Relaxed structures: NiAgCu3

In NiAgCu3, every Cu atom was replaced by Co, Ru, Rh or Ir. Each began in the structure of NiAgCu3, and the atoms and the lattice relaxed within its symmetry.

NiAgIr3 (Cm), held on the lattice of NiAgCu3, relaxed in PBEsol (Quantum ESPRESSO):
{"group": "Cm", "cell": {"a": 8.661, "b": 2.638, "c": 6.341, "beta": 122.84}, "sites": [["Ag", "2a", 0.0901, 0.5, 0.3918], ["Ir", "2a", 0.0049, 0, 0.9933], ["Ir", "2a", 0.2085, 0, 0.8202], ["Ir", "2a", 0.3989, 0, 0.5922], ["Ni", "2a", 0.2975, 0.5, 0.2025]]}
